Relaxed structures: Ga3Al3As4Sb2

In Ga3Al3As4Sb2, one Al atom in 12 (site 3 of 3) was replaced by Si or Pb. All runs used one cell of 48 atoms, in which the atoms and the lattice relaxed.

Ga3Al3As4Sb2 (P3m1), relaxed in SG4 (VASP):
{"group": "P3m1", "cell": {"a": 4.118, "c": 20.216}, "sites": [["Al", "1a", 0, 0, 0.838], ["Al", "1c", "2/3", "1/3", 0.1783], ["Al", "1c", "2/3", "1/3", 0.6553], ["As", "1a", 0, 0, 0.4583], ["As", "1a", 0, 0, 0.9591], ["As", "1b", "1/3", "2/3", 0.618], ["As", "1c", "2/3", "1/3", 0.2994], ["Ga", "1a", 0, 0, 0.3371], ["Ga", "1b", "1/3", "2/3", 0.4962], ["Ga", "1b", "1/3", "2/3", 0.9965], ["Sb", "1b", "1/3", "2/3", 0.127], ["Sb", "1c", "2/3", "1/3", 0.7866]]}

Ga3Al3As4Sb2 (P3m1), relaxed in r2SCAN+rVV10 (our DFT code):
{"group": "P3m1", "cell": {"a": 4.117, "c": 20.196}, "sites": [["Al", "1a", 0, 0, 0.8374], ["Al", "1b", "1/3", "2/3", 0.1776], ["Al", "1b", "1/3", "2/3", 0.6556], ["As", "1a", 0, 0, 0.4583], ["As", "1a", 0, 0, 0.9587], ["As", "1b", "1/3", "2/3", 0.2989], ["As", "1c", "2/3", "1/3", 0.6181], ["Ga", "1a", 0, 0, 0.3372], ["Ga", "1c", "2/3", "1/3", 0.4964], ["Ga", "1c", "2/3", "1/3", 0.9972], ["Sb", "1b", "1/3", "2/3", 0.7869], ["Sb", "1c", "2/3", "1/3", 0.1275]]}

Si substituting for Al (site 3 of 3) in Ga3Al3As4Sb2 (P3m1), 1 in 12, relaxed in r2SCAN (our DFT code):
{"group": "P3m1", "cell": {"a": 8.291, "c": 20.184}, "sites": [["Al", "1a", 0, 0, 0.655], ["Al", "1b", "1/3", "2/3", 0.8385], ["Al", "3d", 0.3332, 0.1666, 0.8367], ["Al", "3d", 0.5, 0, 0.6551], ["Al", "3d", 0.5025, 0.005, 0.1799], ["As", "1a", 0, 0, 0.2963], ["As", "1b", "1/3", "2/3", 0.4593], ["As", "1b", "1/3", "2/3", 0.9614], ["As", "1c", "2/3", "1/3", 0.6175], ["As", "3d", 0.0007, 0.5003, 0.3004], ["As", "3d", 0.1666, 0.3332, 0.6181], ["As", "3d", 0.3314, 0.1657, 0.4581], ["As", "3d", 0.3334, 0.1667, 0.9587], ["Ga", "1b", "1/3", "2/3", 0.3383], ["Ga", "1c", "2/3", "1/3", 0.4944], ["Ga", "1c", "2/3", "1/3", 0.9951], ["Ga", "3d", 0.1651, 0.3302, 0.9957], ["Ga", "3d", 0.1666, 0.3332, 0.4957], ["Ga", "3d", 0.335, 0.1675, 0.3366], ["Sb", "1a", 0, 0, 0.7869], ["Sb", "1c", "2/3", "1/3", 0.1266], ["Sb", "3d", 0.0009, 0.5004, 0.7874], ["Sb", "3d", 0.1663, 0.3326, 0.1288], ["Si", "1a", 0, 0, 0.1771]]}

Si substituting for Al (site 3 of 3) in Ga3Al3As4Sb2 (P3m1), 1 in 12, relaxed in PBEsol (our DFT code):
{"group": "P3m1", "cell": {"a": 8.272, "c": 20.144}, "sites": [["Al", "1a", 0, 0, 0.6549], ["Al", "1b", "1/3", "2/3", 0.8388], ["Al", "3d", 0.3332, 0.1666, 0.8367], ["Al", "3d", 0.5, 0.0001, 0.6551], ["Al", "3d", 0.5028, 0.0056, 0.18], ["As", "1a", 0, 0, 0.2964], ["As", "1b", "1/3", "2/3", 0.4595], ["As", "1b", "1/3", "2/3", 0.9619], ["As", "1c", "2/3", "1/3", 0.6174], ["As", "3d", 0.0008, 0.5004, 0.3007], ["As", "3d", 0.1666, 0.3332, 0.6181], ["As", "3d", 0.3312, 0.1656, 0.4582], ["As", "3d", 0.3334, 0.1667, 0.9588], ["Ga", "1b", "1/3", "2/3", 0.3383], ["Ga", "1c", "2/3", "1/3", 0.4942], ["Ga", "1c", "2/3", "1/3", 0.9947], ["Ga", "3d", 0.165, 0.3301, 0.9957], ["Ga", "3d", 0.1666, 0.3332, 0.4957], ["Ga", "3d", 0.3346, 0.1673, 0.3365], ["Sb", "1a", 0, 0, 0.7867], ["Sb", "1c", "2/3", "1/3", 0.126], ["Sb", "3d", 0.0011, 0.5006, 0.7872], ["Sb", "3d", 0.1663, 0.3326, 0.1286], ["Si", "1a", 0, 0, 0.1771]]}

Si substituting for Al (site 3 of 3) in Ga3Al3As4Sb2 (P3m1), 1 in 12, relaxed in SG4 (VASP):
{"group": "P3m1", "cell": {"a": 8.26, "c": 20.109}, "sites": [["Al", "1a", 0, 0, 0.6545], ["Al", "1b", "1/3", "2/3", 0.8394], ["Al", "3d", 0.3331, 0.1666, 0.8369], ["Al", "3d", 0.5, 0.0001, 0.6548], ["Al", "3d", 0.5029, 0.0059, 0.1803], ["As", "1a", 0, 0, 0.2966], ["As", "1b", "1/3", "2/3", 0.4596], ["As", "1b", "1/3", "2/3", 0.9624], ["As", "1c", "2/3", "1/3", 0.6173], ["As", "3d", 0.0007, 0.5004, 0.3011], ["As", "3d", 0.1666, 0.3333, 0.618], ["As", "3d", 0.3312, 0.1656, 0.4582], ["As", "3d", 0.3332, 0.1666, 0.959], ["Ga", "1b", "1/3", "2/3", 0.3383], ["Ga", "1c", "2/3", "1/3", 0.494], ["Ga", "1c", "2/3", "1/3", 0.9941], ["Ga", "3d", 0.1649, 0.3299, 0.9957], ["Ga", "3d", 0.1666, 0.3332, 0.4955], ["Ga", "3d", 0.3344, 0.1672, 0.3365], ["Sb", "1a", 0, 0, 0.7864], ["Sb", "1c", "2/3", "1/3", 0.1255], ["Sb", "3d", 0.0014, 0.5007, 0.7871], ["Sb", "3d", 0.1664, 0.3328, 0.1286], ["Si", "1a", 0, 0, 0.1772]]}

Si substituting for Al (site 3 of 3) in Ga3Al3As4Sb2 (P3m1), 1 in 12, relaxed in r2SCAN+rVV10 (our DFT code):
{"group": "P3m1", "cell": {"a": 8.263, "c": 20.108}, "sites": [["Al", "1a", 0, 0, 0.6547], ["Al", "1b", "1/3", "2/3", 0.8387], ["Al", "3d", 0, 0.5, 0.6549], ["Al", "3d", 0.3331, 0.1665, 0.8368], ["Al", "3d", 0.5026, 0.0051, 0.18], ["As", "1a", 0, 0, 0.2964], ["As", "1b", "1/3", "2/3", 0.4593], ["As", "1b", "1/3", "2/3", 0.9617], ["As", "1c", "2/3", "1/3", 0.6174], ["As", "3d", 0.0005, 0.5002, 0.3006], ["As", "3d", 0.1666, 0.3333, 0.618], ["As", "3d", 0.3313, 0.1657, 0.4581], ["As", "3d", 0.3331, 0.1666, 0.9589], ["Ga", "1b", "1/3", "2/3", 0.3381], ["Ga", "1c", "2/3", "1/3", 0.4942], ["Ga", "1c", "2/3", "1/3", 0.9949], ["Ga", "3d", 0.165, 0.3301, 0.9959], ["Ga", "3d", 0.1666, 0.3333, 0.4955], ["Ga", "3d", 0.3349, 0.1674, 0.3366], ["Sb", "1a", 0, 0, 0.7867], ["Sb", "1c", "2/3", "1/3", 0.1264], ["Sb", "3d", 0.001, 0.5005, 0.7873], ["Sb", "3d", 0.1664, 0.3329, 0.1288], ["Si", "1a", 0, 0, 0.177]]}

Si substituting for Al (site 3 of 3) in Ga3Al3As4Sb2 (P3m1), 1 in 12, relaxed in HSE06 (our DFT code):
{"group": "P3m1", "cell": {"a": 8.28, "c": 20.26}, "sites": [["Al", "1a", 0, 0, 0.6559], ["Al", "1b", "1/3", "2/3", 0.8383], ["Al", "3d", 0.3334, 0.1667, 0.8369], ["Al", "3d", 0.5001, 0.0001, 0.6558], ["Al", "3d", 0.5023, 0.0046, 0.1796], ["As", "1a", 0, 0, 0.2952], ["As", "1b", "1/3", "2/3", 0.459], ["As", "1b", "1/3", "2/3", 0.9606], ["As", "1c", "2/3", "1/3", 0.6179], ["As", "3d", 0.0004, 0.5002, 0.2998], ["As", "3d", 0.1666, 0.3332, 0.6185], ["As", "3d", 0.3314, 0.1657, 0.4578], ["As", "3d", 0.3335, 0.1668, 0.9585], ["Ga", "1b", "1/3", "2/3", 0.3378], ["Ga", "1c", "2/3", "1/3", 0.4952], ["Ga", "1c", "2/3", "1/3", 0.9955], ["Ga", "3d", 0.1655, 0.3309, 0.9958], ["Ga", "3d", 0.1666, 0.3331, 0.4964], ["Ga", "3d", 0.3346, 0.1673, 0.3363], ["Sb", "1a", 0, 0, 0.7873], ["Sb", "1c", "2/3", "1/3", 0.1267], ["Sb", "3d", 0.0007, 0.5004, 0.7875], ["Sb", "3d", 0.1663, 0.3327, 0.1287], ["Si", "1a", 0, 0, 0.1761]]}

Pb substituting for Al (site 3 of 3) in Ga3Al3As4Sb2 (P3m1), 1 in 12, relaxed in r2SCAN (our DFT code):
{"group": "P3m1", "cell": {"a": 8.327, "c": 20.319}, "sites": [["Al", "1a", 0, 0, 0.6555], ["Al", "1b", "1/3", "2/3", 0.8337], ["Al", "3d", 0.3336, 0.1668, 0.8363], ["Al", "3d", 0.5001, 0.0002, 0.6552], ["Al", "3d", 0.5025, 0.0051, 0.1803], ["As", "1a", 0, 0, 0.3091], ["As", "1b", "1/3", "2/3", 0.4598], ["As", "1b", "1/3", "2/3", 0.9545], ["As", "1c", "2/3", "1/3", 0.6192], ["As", "3d", 0.0005, 0.5002, 0.3009], ["As", "3d", 0.1667, 0.3333, 0.6187], ["As", "3d", 0.3345, 0.1672, 0.958], ["As", "3d", 0.3345, 0.1673, 0.4608], ["Ga", "1b", "1/3", "2/3", 0.3389], ["Ga", "1c", "2/3", "1/3", 0.4978], ["Ga", "1c", "2/3", "1/3", 0.9954], ["Ga", "3d", 0.1668, 0.3335, 0.4967], ["Ga", "3d", 0.1676, 0.3352, 0.992], ["Ga", "3d", 0.3376, 0.1688, 0.3401], ["Pb", "1a", 0, 0, 0.176], ["Sb", "1a", 0, 0, 0.7873], ["Sb", "1c", "2/3", "1/3", 0.1271], ["Sb", "3d", 0.1805, 0.3609, 0.1232], ["Sb", "3d", 0.5007, 0.0013, 0.7865]]}

Pb substituting for Al (site 3 of 3) in Ga3Al3As4Sb2 (P3m1), 1 in 12, relaxed in PBEsol (our DFT code):
{"group": "P3m1", "cell": {"a": 8.307, "c": 20.275}, "sites": [["Al", "1a", 0, 0, 0.6554], ["Al", "1b", "1/3", "2/3", 0.8336], ["Al", "3d", 0.3335, 0.1668, 0.8365], ["Al", "3d", 0.5001, 0.0003, 0.6551], ["Al", "3d", 0.503, 0.0061, 0.1807], ["As", "1a", 0, 0, 0.3086], ["As", "1b", "1/3", "2/3", 0.46], ["As", "1b", "1/3", "2/3", 0.9546], ["As", "1c", "2/3", "1/3", 0.619], ["As", "3d", 0.0004, 0.5002, 0.3015], ["As", "3d", 0.1667, 0.3333, 0.6187], ["As", "3d", 0.3342, 0.1671, 0.4609], ["As", "3d", 0.3343, 0.1671, 0.9583], ["Ga", "1b", "1/3", "2/3", 0.3389], ["Ga", "1c", "2/3", "1/3", 0.4975], ["Ga", "1c", "2/3", "1/3", 0.995], ["Ga", "3d", 0.1667, 0.3335, 0.4966], ["Ga", "3d", 0.1677, 0.3355, 0.992], ["Ga", "3d", 0.3371, 0.1685, 0.34], ["Pb", "1a", 0, 0, 0.1753], ["Sb", "1a", 0, 0, 0.7871], ["Sb", "1c", "2/3", "1/3", 0.1265], ["Sb", "3d", 0.1814, 0.3627, 0.123], ["Sb", "3d", 0.5008, 0.0016, 0.7863]]}

Pb substituting for Al (site 3 of 3) in Ga3Al3As4Sb2 (P3m1), 1 in 12, relaxed in SG4 (VASP):
{"group": "P3m1", "cell": {"a": 8.293, "c": 20.244}, "sites": [["Al", "1a", 0, 0, 0.6552], ["Al", "1b", "1/3", "2/3", 0.8336], ["Al", "3d", 0.3334, 0.1667, 0.8368], ["Al", "3d", 0.5002, 0.0003, 0.6548], ["Al", "3d", 0.5032, 0.0064, 0.1812], ["As", "1a", 0, 0, 0.3085], ["As", "1b", "1/3", "2/3", 0.4601], ["As", "1b", "1/3", "2/3", 0.9545], ["As", "1c", "2/3", "1/3", 0.6189], ["As", "3d", 0.0004, 0.5002, 0.3019], ["As", "3d", 0.1666, 0.3333, 0.6186], ["As", "3d", 0.3341, 0.167, 0.4609], ["As", "3d", 0.3342, 0.1671, 0.9585], ["Ga", "1b", "1/3", "2/3", 0.339], ["Ga", "1c", "2/3", "1/3", 0.4974], ["Ga", "1c", "2/3", "1/3", 0.9948], ["Ga", "3d", 0.1667, 0.3334, 0.4965], ["Ga", "3d", 0.1679, 0.3358, 0.9918], ["Ga", "3d", 0.3368, 0.1684, 0.34], ["Pb", "1a", 0, 0, 0.1751], ["Sb", "1a", 0, 0, 0.7869], ["Sb", "1c", "2/3", "1/3", 0.1263], ["Sb", "3d", 0.1818, 0.3636, 0.1228], ["Sb", "3d", 0.5009, 0.0018, 0.786]]}

Pb substituting for Al (site 3 of 3) in Ga3Al3As4Sb2 (P3m1), 1 in 12, relaxed in r2SCAN+rVV10 (our DFT code):
{"group": "P3m1", "cell": {"a": 8.297, "c": 20.248}, "sites": [["Al", "1a", 0, 0, 0.6553], ["Al", "1b", "1/3", "2/3", 0.8338], ["Al", "3d", 0.3336, 0.1668, 0.8365], ["Al", "3d", 0.5001, 0.0002, 0.655], ["Al", "3d", 0.5026, 0.0052, 0.1804], ["As", "1a", 0, 0, 0.3093], ["As", "1b", "1/3", "2/3", 0.4598], ["As", "1b", "1/3", "2/3", 0.9547], ["As", "1c", "2/3", "1/3", 0.6191], ["As", "3d", 0.0005, 0.5002, 0.3011], ["As", "3d", 0.1667, 0.3333, 0.6185], ["As", "3d", 0.3344, 0.1672, 0.9582], ["As", "3d", 0.3345, 0.1673, 0.4608], ["Ga", "1b", "1/3", "2/3", 0.3389], ["Ga", "1c", "2/3", "1/3", 0.4977], ["Ga", "1c", "2/3", "1/3", 0.9954], ["Ga", "3d", 0.1668, 0.3335, 0.4965], ["Ga", "3d", 0.1676, 0.3352, 0.9921], ["Ga", "3d", 0.3376, 0.1688, 0.3401], ["Pb", "1a", 0, 0, 0.1761], ["Sb", "1a", 0, 0, 0.7871], ["Sb", "1c", "2/3", "1/3", 0.127], ["Sb", "3d", 0.1805, 0.3611, 0.1231], ["Sb", "3d", 0.5007, 0.0014, 0.7863]]}

Pb substituting for Al (site 3 of 3) in Ga3Al3As4Sb2 (P3m1), 1 in 12, relaxed in HSE06 (our DFT code):
{"group": "P3m1", "cell": {"a": 8.311, "c": 20.417}, "sites": [["Al", "1a", 0, 0, 0.6562], ["Al", "1b", "1/3", "2/3", 0.8333], ["Al", "3d", 0.3338, 0.1669, 0.8363], ["Al", "3d", 0.5001, 0.0002, 0.6559], ["Al", "3d", 0.502, 0.004, 0.1793], ["As", "1a", 0, 0, 0.31], ["As", "1b", "1/3", "2/3", 0.4594], ["As", "1b", "1/3", "2/3", 0.9533], ["As", "1c", "2/3", "1/3", 0.6199], ["As", "3d", 0.1667, 0.3334, 0.6189], ["As", "3d", 0.3341, 0.167, 0.9575], ["As", "3d", 0.3354, 0.1677, 0.4609], ["As", "3d", 0.5, 0, 0.3001], ["Ga", "1b", "1/3", "2/3", 0.3384], ["Ga", "1c", "2/3", "1/3", 0.4993], ["Ga", "1c", "2/3", "1/3", 0.9958], ["Ga", "3d", 0.1667, 0.3334, 0.4973], ["Ga", "3d", 0.168, 0.336, 0.9924], ["Ga", "3d", 0.3371, 0.1686, 0.3404], ["Pb", "1a", 0, 0, 0.1762], ["Sb", "1a", 0, 0, 0.7873], ["Sb", "1c", "2/3", "1/3", 0.1271], ["Sb", "3d", 0.1806, 0.3611, 0.1225], ["Sb", "3d", 0.5007, 0.0014, 0.7863]]}
